Relaxed structures: Nb2S5

The crystal structure of Nb2S5 at 4 GPa was changed from I4/mmm to P2/m or Pmmn. The composition was held, and the atoms and the lattice relaxed at 4 GPa within each structure's symmetry.

Nb2S5 (P2/m), at 4 GPa, relaxed in PBEsol (GPAW):
{"group": "P2/m", "cell": {"a": 4.734, "b": 4.792, "c": 7.268, "beta": 108.46}, "sites": [["Nb", "2m", 0.151, 0, 0.8338], ["S", "1c", 0, 0, 0.5], ["S", "2m", 0.3643, 0, 0.1909], ["S", "2n", 0.1018, 0.5, 0.8907]]}

Nb2S5 (Pmmn), at 4 GPa, relaxed in PBEsol (GPAW):
{"group": "Pmmn", "origin": 2, "cell": {"a": 4.743, "b": 14.024, "c": 4.808}, "sites": [["Nb", "4e", 0.25, 0.0867, 0.925], ["S", "2a", 0.25, 0.25, 0.0103], ["S", "4e", 0.25, 0.0894, 0.4731], ["S", "4e", 0.25, 0.5884, 0.9734]]}
